Orthorhombic Nb3V2Tl from first principles

Nb3V2Tl was derived from V5In (Cmmm) by replacing In by Tl, then replacing 60% of the V by Nb in an ordered pattern.

The geometry is from r2SCAN (our DFT code, 500 eV cutoff) under symmetry constraints. Values from the hybrid HSE06 (our DFT code), PBEsol (our DFT code) and the hybrid HISS+SOC (our DFT code) follow a separate relaxation.

Computing times, on virtual CPUs of a shared AMD EPYC server
Method | k-points | One run
r2SCAN (our DFT code) | 8×8×11 | 49 s on 1 CPU
r2SCAN (VASP) | 8×8×11 | not given
PBEsol (our DFT code) | 8×8×11 | 38 s on 1 CPU
r2SCAN-L (VASP) | 8×8×11 | not given
rSCAN (VASP) | 8×8×11 | not given
HSE06 (our DFT code) | 7×7×9 | 36 s on 6 CPUs
HISS+SOC (our DFT code) | 7×7×9 | 2 min on 16 CPUs
PBEsol+DMFT (w2dynamics) | 10×8×8 | not given
One run is the wall time to compute the 6-atom cell from scratch, at fixed geometry with those k-points, plus any analysis of its bands, orbitals and charges, which differs between methods. DMFT's k-points and times are for primitive cells, which can have fewer atoms, and one run covers its bands and all the iterations of its loop.

HSE06 tends to make a metal's bands too wide and its moments too large, so a GGA is often nearer to measurement. HISS+SOC tends to make a metal's bands too wide and its moments too large, so a GGA is often nearer to measurement. HISS is a doubly range-separated hybrid on PBE, with exact exchange only at middle range. The density of states is a broadened average over interpolated bands, and can be 20% or more from the value at the Fermi level itself.

data_Nb3V2Tl
_symmetry_space_group_name_H-M 'Cmmm'
_symmetry_Int_Tables_number 65
_cell_length_a 4.727
_cell_length_b 13.172
_cell_length_c 3.324
_cell_angle_alpha 90
_cell_angle_beta 90
_cell_angle_gamma 90
loop_
_atom_site_label
_atom_site_fract_x
_atom_site_fract_y
_atom_site_fract_z
Nb1 0 0 0
Nb2 0 0.3167 0
V1 0 0.1639 0.5
Tl1 0 0.5 0.5

Property | Method and value
Formation energy (eV/atom) | r2SCAN gives 0.167, HSE06 gives 0.104, PBEsol gives 0.186
Volume per atom (Å³) | r2SCAN gives 17.24, HSE06 gives 17.10, PBEsol gives 16.79, HISS+SOC gives 17.02
Density of states within 0.4 eV of E_F (states/eV per atom) | r2SCAN gives 0.90, HSE06 gives 0.57, PBEsol gives 0.97, HISS+SOC gives 0.49

It has no band gap in r2SCAN, and the states at the Fermi level are mainly V d and Nb d. It has none in HSE06 or HISS+SOC either. Dynamical mean-field theory (PBEsol+DMFT in w2dynamics; U = 3 eV and J = 0.48 eV on Nb d; U = 4.9 eV and J = 0.64 eV on V d) describes the paramagnet at 600 K. Such results depend on U and J. The paramagnet is a Fermi liquid. It has a mass enhancement of 1.2 and no large unscreened d moment.

At 0 K, PBEsol finds no imaginary vibration at the zone centre. In r2SCAN it is unstable against its elements.